Nb4Zn2AgAl6Si3 (Pmm2)

This crystal was derived from Nb4Zn3Ga6Si3 (Pmm2; itself made from Nb2Ga3Al3 by substitution) by replacing Ga by Al, then replacing 33.3% of the Zn by Ag in an ordered pattern.

How was it computed?
GPAW relaxed the cell in PBEsol, with GPAW's PBE PAW data sets, plane waves to 500 eV, Gaussian smearing of 0.1 eV. A copy was also relaxed with the machine-learned potential PET-OMat-S.

Computing times, on virtual CPUs of a shared server
Method | k-points | One run
PBEsol (GPAW) | 9×4×4 | 2.8 min on 6 CPUs
PET-OMat-S | n/a | under 1 s on 1 CPU
One run is the wall time to compute the 16-atom cell from scratch, at fixed geometry with those k-points, plus any analysis of its bands, orbitals and charges, which differs between methods.

The density of states is a broadened average over interpolated bands, and can be 20% or more from the value at the Fermi level itself.

Where are the atoms?
Orthorhombic, Pmm2 (No. 25), with a = 3.705 Å, b = 7.572 Å, c = 8.739 Å
Si 2g (0, 0.249, 0.770), 1d (1/2, 1/2, 0.246)
Ag 1c (1/2, 0, 0.225)
Zn 2h (1/2, 0.254, 0.000)
Al 1a (0, 0, 0.485), 1a (0, 0, 0.006), 2h (1/2, 0.249, 0.498), 1b (0, 1/2, 0.506), 1b (0, 1/2, 0.998)
Nb 2g (0, 0.275, 0.254), 1c (1/2, 0, 0.743), 1d (1/2, 1/2, 0.747)

What does the calculation predict?
Formation energy (eV/atom): PBEsol gives −0.306, PET-OMat-S gives −0.274
Volume per atom (Å³): PBEsol gives 15.32, PET-OMat-S gives 15.76
Bulk modulus (GPa): PET-OMat-S gives 128
Density of states within 0.4 eV of E_F (states/eV per atom): PBEsol gives 0.36

It has no band gap in PBEsol, and the states at the Fermi level are mainly Nb d.

What is known of its stability?
At 0 K, PET-OMat-S finds no imaginary vibration in a supercell of 32 atoms.